Relaxed structures: TiPtGe

In TiPtGe, every Ge atom was replaced by Si or Sn. Each began in the structure of TiPtGe, and the atoms and the lattice relaxed within its symmetry.

TiPtSn (F-43m), held on the lattice of TiPtGe, relaxed in PBE (Quantum ESPRESSO):
{"group": "F-43m", "cell": {"a": 5.986}, "sites": [["Pt", "4c", 0.25, 0.25, 0.25], ["Sn", "4b", 0, 0, 0.5], ["Ti", "4a", 0, 0, 0]]}
